Ag2CaPbBr6 (R3)

This crystal was modelled from Na2CaPbBr6 (R3) by replacing Na by Ag.

The geometry is from HSE06 (our DFT code, 420 eV cutoff) under symmetry constraints. Values from r2SCAN (our DFT code), the hybrid LC-ωPBE+SOC (our DFT code) and the machine-learned potential PET-OMAD-S follow a separate relaxation.

Computing times, on virtual CPUs of a shared AMD EPYC server
Method | k-points | One run
HSE06 (our DFT code) | 5×5×5 | 60 s on 6 CPUs
r2SCAN (our DFT code) | 5×5×5 | 94 s on 1 CPU
SCAN (VASP) | 5×5×5 | not given
TASK (GPAW) | 5×5×5 | not given
LC-ωPBE+SOC (our DFT code) | 2×2×2 | 2.6 min on 2 CPUs
PET-OMAD-S | n/a | under 1 s on 1 CPU
One run is the wall time to compute the 10-atom cell from scratch, at fixed geometry with those k-points, plus any analysis of its bands, orbitals and charges, which differs between methods. Semilocal runs correct the energies, forces and stresses of LC-ωPBE+SOC (our DFT code) for a coarse k-mesh, and a single run's time leaves them out.

The LC-ωPBE+SOC k-mesh misses a band edge, which was reached by a step of 0.57 eV along the r2SCAN bands. The formation energy's elemental references include the Br2 molecule. LC-ωPBE is a long-range-corrected hybrid that was made for molecules, and leaves out a solid's screening. LC-ωPBE typically makes a semiconductor's gap 4.5 eV too wide. A review of the runs doubts the band gap from LC-ωPBE+SOC (our DFT code), as the step to a band edge, which was taken from another method's bands, may not hold here.

Trigonal, R3 (No. 146, hexagonal axes), with a = 7.387 Å, c = 20.032 Å
Ag 3a (0, 0, 0.9998), 3a (0, 0, 0.4973)
Ca 3a (0, 0, 0.6934)
Br 9b (0.0211, 0.6482, 0.2662), 9b (0.0042, 0.3176, 0.0972)
Pb 3a (0, 0, 0.1955)

Ca has 6 Br at 2.92 to 2.93 Å; Ag has 6 Br at 2.82 to 3.04 Å; Pb has 6 Br at 3.03 to 3.05 Å.

Property | HSE06 | r2SCAN | LC-ωPBE+SOC | PET-OMAD-S
Band gap (eV) | 3.81 | 2.93 | 8.08 | n/a
Formation energy (eV/atom) | −1.199 | −1.289 | n/a | −1.093
Volume per atom (Å³) | 31.55 | 30.91 | 30.87 | 29.55
Bulk modulus (GPa) | n/a | n/a | 29 | 32
Harmonic-mean electron mass (m_e) | n/a | 0.926 | n/a | n/a
Shear modulus (GPa) | n/a | n/a | 6 | 7

In HSE06 the gap is nearly direct. Local-orbital vdW-DF in the program SIESTA disagrees on the volume per atom, giving 33.89 Å³.

At 0 K, HSE06 finds no imaginary vibration at the zone centre.